Relaxed structures: CuRh2S4

One point defect at a time was put into CuRh2S4: S vacancy; Cu vacancy; S interstitial. The perfect cell has 28 atoms. Its lattice was held, and the atoms relaxed.

CuRh2S4 (I41/amd), relaxed in PBEsol (VASP):
{"group": "I4_1/amd", "origin": 2, "cell": {"a": 6.875, "c": 9.722}, "sites": [["Cu", "4b", 0, 0.25, 0.375], ["Rh", "8c", 0, 0, 0], ["S", "16h", 0, 0.018, 0.7592]]}

A neutral S vacancy in CuRh2S4 (I41/amd), 28-atom cell, relaxed in PBEsol (VASP):
27
Lattice="0 4.861 -4.861 0 4.861 4.861 9.722 0 0" pbc="T T T"
S 1.329 3.548 -3.515
Cu 7.29 2.45 -2.411
S 1.329 1.346 -1.313
S 3.546 3.554 -1.307
Rh 8.434 6.028 -1.26
S 6.145 6.119 -1.332
Rh 1.194 3.689 -1.172
S 8.592 3.756 -1.105
S 1.064 6.058 -1.122
Cu 4.84 4.853 -0.008
Cu 0.272 0.265 0.265
S 3.711 1.117 1.117
S 8.58 5.986 1.125
S 6.033 8.554 1.05
Rh 6.034 1.182 1.182
Rh 8.434 3.601 1.167
S 1.064 3.739 1.197
Rh 1.216 6.067 1.206
Rh 3.672 8.504 1.209
S 8.375 1.315 1.315
S 6.145 3.529 1.258
S 3.554 6.154 1.293
Cu 2.453 2.429 2.429
Rh 6.054 3.551 3.551
Rh 3.672 6.07 3.643
S 3.766 3.732 3.732
S 6.033 5.911 3.692

A neutral Cu vacancy in CuRh2S4 (I41/amd), 28-atom cell, relaxed in PBEsol (VASP):
{"group": "P-4m2", "cell": {"a": 6.875, "c": 9.722}, "sites": [["Cu", "1c", 0.5, 0.5, 0.5], ["Cu", "2g", 0, 0.5, 0.249], ["Rh", "4j", 0, 0.251, 0.6266], ["Rh", "4k", 0.2446, 0.5, 0.8733], ["S", "4j", 0, 0.2317, 0.3835], ["S", "4j", 0, 0.2646, 0.867], ["S", "4k", 0.2316, 0.5, 0.6337], ["S", "4k", 0.2682, 0.5, 0.1149]]}

A neutral S interstitial in CuRh2S4 (I41/amd), 28-atom cell, relaxed in PBEsol (VASP):
29
Lattice="0 4.861 -4.861 0 4.861 4.861 9.722 0 0" pbc="T T T"
Cu 0.001 4.823 -4.733
S 8.36 6.139 -3.507
S 1.204 3.478 -3.361
Rh 3.572 3.604 -3.424
Cu 2.127 6.826 -2.61
Cu 7.284 2.515 -2.507
Rh 3.71 1.465 -1.255
S 6.095 6.281 -1.342
S 6.043 1.259 -1.166
Rh 8.4 6.03 -1.167
S 8.466 8.385 -1.238
Rh 1.148 3.52 -1.056
S 8.532 3.701 -1.091
S 3.51 3.766 -1.104
S 0.939 5.797 -1.035
S 2.8 7.965 -0.695
Cu 4.938 5.005 0.056
S 3.689 1.033 1.031
S 5.9 8.62 1.071
Rh 6.026 1.25 1.164
S 1.089 3.637 1.245
S 6.205 3.589 1.248
S 8.559 5.964 1.167
Rh 8.497 3.615 1.251
Rh 1.177 5.983 1.308
S 3.497 6.177 1.298
S 4.001 4.122 2.985
Rh 6.15 3.79 3.58
S 1.313 6.077 3.638
